Orthorhombic HfZr2Pt4Ge4 from first principles

This crystal was derived from HfZr2Ni4Ge4 (Immm) by replacing Ni by Pt.

r2SCAN: meta-GGA DFT, gave the structure
HSE06: hybrid DFT, relaxed for itself
PBEsol: plane-wave DFT, relaxed for itself

Computing times, on virtual CPUs of a shared AMD EPYC server
Method | k-points | One run
r2SCAN | 8×8×8 | 82 s on 2 CPUs
PBEsol | 8×8×8 | 87 s on 1 CPU
r2SCAN+rVV10 | 8×8×8 | 56 s on 2 CPUs
HSE06 | 8×8×8 | 71 s on 16 CPUs
HISS | 8×8×8 | 66 s on 16 CPUs
One run is the wall time to compute the 11-atom cell from scratch, at fixed geometry with those k-points, plus any analysis of its bands, orbitals and charges, which differs between methods.

HSE06 tends to make a metal's bands too wide and its moments too large, so a GGA is often nearer to measurement. The density of states is a broadened average over interpolated bands, and can be 20% or more from the value at the Fermi level itself.

The crystal is orthorhombic (Immm). Its primitive cell in JSON:
{"lattice_angstrom": [[-4.0916, 0.0, 0.0], [0.0, 0.0, -6.8942], [2.0458, -6.686, 3.4471]], "species": ["Pt", "Pt", "Pt", "Pt", "Ge", "Ge", "Ge", "Ge", "Zr", "Zr", "Hf"], "fractional": [[0.6747, 0.967, 0.3495], [0.3253, 0.033, 0.6505], [0.6747, 0.3825, 0.3495], [0.3253, 0.6175, 0.6505], [0.5, 0.6936, 0.0], [0.5, 0.3064, 0.0], [0.7897, 0.7897, 0.5795], [0.2103, 0.2103, 0.4205], [0.1221, 0.6221, 0.2441], [0.8779, 0.3779, 0.7559], [0.0, 0.0, 0.0]]}

At 0 K, PBEsol finds no imaginary vibration at the zone centre, though the machine-learned potential PET-OMat-S finds a vibration that is very soft or unstable.

Property | Method and value
Formation energy (eV/atom) | r2SCAN gives −0.815, HSE06 gives −0.928, PBEsol gives −0.812
Volume per atom (Å³) | r2SCAN gives 17.15, HSE06 gives 17.04, PBEsol gives 16.87
Bulk modulus (GPa) | r2SCAN gives 181, PBEsol gives 185
Density of states within 0.4 eV of E_F (states/eV per atom) | r2SCAN gives 0.31, HSE06 gives 0.22, PBEsol gives 0.36

It has no band gap in r2SCAN. It has none in HSE06 or HISS either.